Computed properties of K2Na2STe (P4mm)

K2Na2STe was derived from Cs2Na2STe (P4mm) by replacing Cs by K.

Structure relaxed by r2SCAN in the program VASP. Also run on that structure: the hybrid HSE06 (VASP). Relaxed separately: PBEsol (VASP) and the machine-learned potential PET-OMat-S.

Computing times, on virtual CPUs of a shared Intel Xeon server
Method | k-points | One run
r2SCAN (VASP) | 5×5×3 | 1.7 min on 1 CPU
PBEsol (VASP) | 5×5×3 | 32 s on 1 CPU
HLE17 (VASP) | 5×5×3 | 3.8 min on 1 CPU
HSE06 (VASP) | 3×3×2 | 2.2 min on 1 CPU
DD-RSH-CAM (VASP) | 3×3×2 | 2.6 min on 1 CPU
PET-OMat-S | n/a | under 1 s on 1 CPU
One run is the wall time to compute the 6-atom cell from scratch, at fixed geometry with those k-points, plus any analysis of its bands, orbitals and charges, which differs between methods. One run of DD-RSH-CAM (VASP) leaves out the run for its permittivity.

Spin-orbit coupling is left out of the properties listed below, though the crystal holds Te. The formation energy's elemental references include the S8 molecule.

The crystal is tetragonal (P4mm). Its primitive cell in POSCAR format:
K2Na2STe
1.0
4.8129 0 0
0 4.8129 0
0 0 7.8506
Na S Te K
2 1 1 2
Direct
0.5 0 0.6849
0 0.5 0.6849
0.5 0.5 0.8804
0 0 0.4415
0 0 0.0037
0.5 0.5 0.2957

Property | Method and value
Band gap (eV) | r2SCAN gives 2.55, HSE06 gives 2.81, PBEsol gives 1.91
Formation energy (eV/atom) | r2SCAN gives −1.226, PBEsol gives −1.009, PET-OMat-S gives −1.027
Volume per atom (Å³) | r2SCAN gives 30.31, PBEsol gives 29.74, PET-OMat-S gives 31.14
Mean static permittivity | PBEsol gives 10.5
Bulk modulus (GPa) | PBEsol gives 21, PET-OMat-S gives 19
Harmonic-mean electron mass (m_e) | r2SCAN gives 0.288, PBEsol gives 0.254
Mean electronic permittivity | PBEsol gives 4.04
Shear modulus (GPa) | PBEsol gives 12, PET-OMat-S gives 11
Debye temperature from elasticity (K) | PBEsol gives 224, PET-OMat-S gives 217

In r2SCAN the gap is direct; the valence edge is mainly Te p; the conduction edge is mainly S s, Te s and Na s. The hybrid DD-RSH-CAM in the program VASP disagrees on the band gap, giving 3.57 eV.

At 0 K, PBEsol finds no imaginary vibration at the zone centre.